Relaxed structures: YNbO4

Films of YNbO4 with (001) faces were cut to different thicknesses. Each has the bulk's composition, and bare surfaces. Indices refer to the conventional cell of the ordered crystal (P2/c). The in-plane lattice was held at the bulk's, and all atoms relaxed.

YNbO4 (P2/c), relaxed in PBEsol (GPAW):
{"group": "P2/c", "cell": {"a": 5.074, "b": 5.38, "c": 5.272, "beta": 96.0}, "sites": [["Nb", "2f", 0.5, 0.297, 0.25], ["O", "4g", 0.2526, 0.0779, 0.0961], ["O", "4g", 0.2632, 0.4412, 0.4808], ["Y", "2e", 0, 0.2413, 0.75]]}

The (001) surface of YNbO4 (P2/c), 5.3 Å film, relaxed in PBEsol (GPAW):
12
Lattice="5.0734 0 0 0 5.3804 0 0 0 18.0658" pbc="T T F"
O 2.523 0.157 6.776
O 4.528 2.532 6.776
Nb 3.525 1.345 7.718
Y 0.988 4.035 7.759
O 4.831 0.258 8.589
O 2.219 2.432 8.589
O 4.831 2.948 9.477
O 2.22 5.123 9.476
Y 0.989 1.345 10.307
Nb 3.526 4.036 10.348
O 2.523 2.848 11.29
O 4.528 5.224 11.29

The (001) surface of YNbO4 (P2/c), 7.9 Å film, relaxed in PBEsol (GPAW):
18
Lattice="5.0734 0 0 0 5.3804 0 0 0 20.6911" pbc="T T F"
O 2.401 0.192 6.752
O 4.369 2.556 6.752
Nb 3.385 1.374 7.72
Y 0.848 4.064 7.717
O 4.73 0.305 8.587
O 2.039 2.443 8.586
O 4.575 2.996 9.386
O 2.195 5.133 9.385
Y 0.849 1.374 10.346
Nb 3.385 4.065 10.346
O 2.196 2.996 11.305
O 4.576 5.133 11.306
O 2.04 0.305 12.104
O 4.732 2.443 12.105
Nb 3.386 1.374 12.971
Y 0.849 4.064 12.974
O 4.37 0.192 13.939
O 2.402 2.556 13.939

The (001) surface of YNbO4 (P2/c), 10.5 Å film, relaxed in PBEsol (GPAW):
24
Lattice="5.0734 0 0 0 5.3804 0 0 0 23.3165" pbc="T T F"
O 2.276 0.16 6.737
O 4.225 2.533 6.734
Nb 3.252 1.346 7.705
Y 0.716 4.035 7.706
O 4.617 0.295 8.565
O 1.887 2.395 8.571
O 4.417 2.981 9.362
O 2.084 5.084 9.366
Y 0.712 1.343 10.299
Nb 3.249 4.029 10.372
O 2.013 2.99 11.327
O 4.48 5.077 11.32
O 2.011 0.303 11.997
O 4.478 2.39 11.99
Nb 3.242 1.351 12.944
Y 0.705 4.037 13.017
O 4.407 0.297 13.95
O 2.074 2.399 13.955
O 4.604 2.985 14.745
O 1.873 5.086 14.751
Y 0.702 1.345 15.611
Nb 3.239 4.034 15.611
O 2.266 2.848 16.582
O 4.215 5.221 16.58
